Computed properties of AuSbTe2 (R3m)

The starting structure is that of PtTe (R-3m), with Pt replaced by equal parts of Au and Sb in one ordered arrangement.

PBE: plane-wave DFT (VASP), gave the structure
MACE-MPA-0: machine-learned potential, relaxed for itself
SCAN: meta-GGA DFT (GPAW), at the PBE geometry

Computing times, on virtual CPUs of a shared server
Method | k-points | One run
PBE (VASP) | 10×10×10 | not given
SCAN (GPAW) | 10×10×10 | 12 min on 4 CPUs
MACE-MPA-0 | n/a | under 1 s on 1 CPU
One run is the wall time to compute the 4-atom cell from scratch, at fixed geometry with those k-points, plus any analysis of its bands, orbitals and charges, which differs between methods.

The density of states is a broadened average over interpolated bands, and can be 20% or more from the value at the Fermi level itself. The Fermi velocity is from interpolated bands, which at times puts it 10 to 20% too low.

Property | PBE | MACE-MPA-0 | SCAN
Formation energy (eV/atom) | −0.054 | −0.107 | n/a
Volume per atom (Å³) | 27.89 | 29.01 | n/a
Bulk modulus (GPa) | n/a | 23 | n/a
Density of states at E_F (states/eV per atom) | 0.61 | n/a | 0.58
Mean Fermi velocity (10⁵ m/s) | 7.9 | n/a | 8.6

It has no band gap in PBE.

At 0 K, MACE-MPA-0 finds no imaginary vibration in a supercell of 16 atoms.

Trigonal, R3m (No. 160, hexagonal axes), with a = 4.243 Å, c = 21.469 Å
Sb 3a (0, 0, 0.6364)
Te 3a (0, 0, 0.1072), 3a (0, 0, 0.8808)
Au 3a (0, 0, 0.3756)